Relaxed structures: PbSiGe2

Biaxial strain was applied to PbSiGe2 in the (0001) plane. Positive strain is tensile. The atoms and the rest of the lattice relaxed, so that the only stress is the imposed one.

PbSiGe2 (P3m1), -1.5% biaxial strain in the (0001) plane, relaxed in PBE (VASP):
{"group": "P3m1", "cell": {"a": 4.136, "c": 7.152}, "sites": [["Ge", "1a", 0, 0, 0.5352], ["Ge", "1c", "2/3", "1/3", 0.9759], ["Pb", "1c", "2/3", "1/3", 0.3656], ["Si", "1a", 0, 0, 0.8733]]}

PbSiGe2 (P3m1), -0.75% biaxial strain in the (0001) plane, relaxed in PBE (VASP):
{"group": "P3m1", "cell": {"a": 4.167, "c": 7.119}, "sites": [["Ge", "1a", 0, 0, 0.5335], ["Ge", "1c", "2/3", "1/3", 0.9757], ["Pb", "1c", "2/3", "1/3", 0.367], ["Si", "1a", 0, 0, 0.8737]]}

PbSiGe2 (P3m1), +0.75% biaxial strain in the (0001) plane, relaxed in PBE (VASP):
{"group": "P3m1", "cell": {"a": 4.23, "c": 7.063}, "sites": [["Ge", "1a", 0, 0, 0.5304], ["Ge", "1c", "2/3", "1/3", 0.9756], ["Pb", "1c", "2/3", "1/3", 0.3698], ["Si", "1a", 0, 0, 0.8743]]}

PbSiGe2 (P3m1), +1.5% biaxial strain in the (0001) plane, relaxed in PBE (VASP):
{"group": "P3m1", "cell": {"a": 4.262, "c": 7.037}, "sites": [["Ge", "1a", 0, 0, 0.529], ["Ge", "1c", "2/3", "1/3", 0.9753], ["Pb", "1c", "2/3", "1/3", 0.371], ["Si", "1a", 0, 0, 0.8747]]}

PbSiGe2 (P3m1), +1.5% biaxial strain in the (0001) plane, other dimensions held, relaxed in PBE (VASP):
{"group": "P3m1", "cell": {"a": 4.262, "c": 7.09}, "sites": [["Ge", "1a", 0, 0, 0.5298], ["Ge", "1c", "2/3", "1/3", 0.9756], ["Pb", "1c", "2/3", "1/3", 0.3707], ["Si", "1a", 0, 0, 0.8739]]}
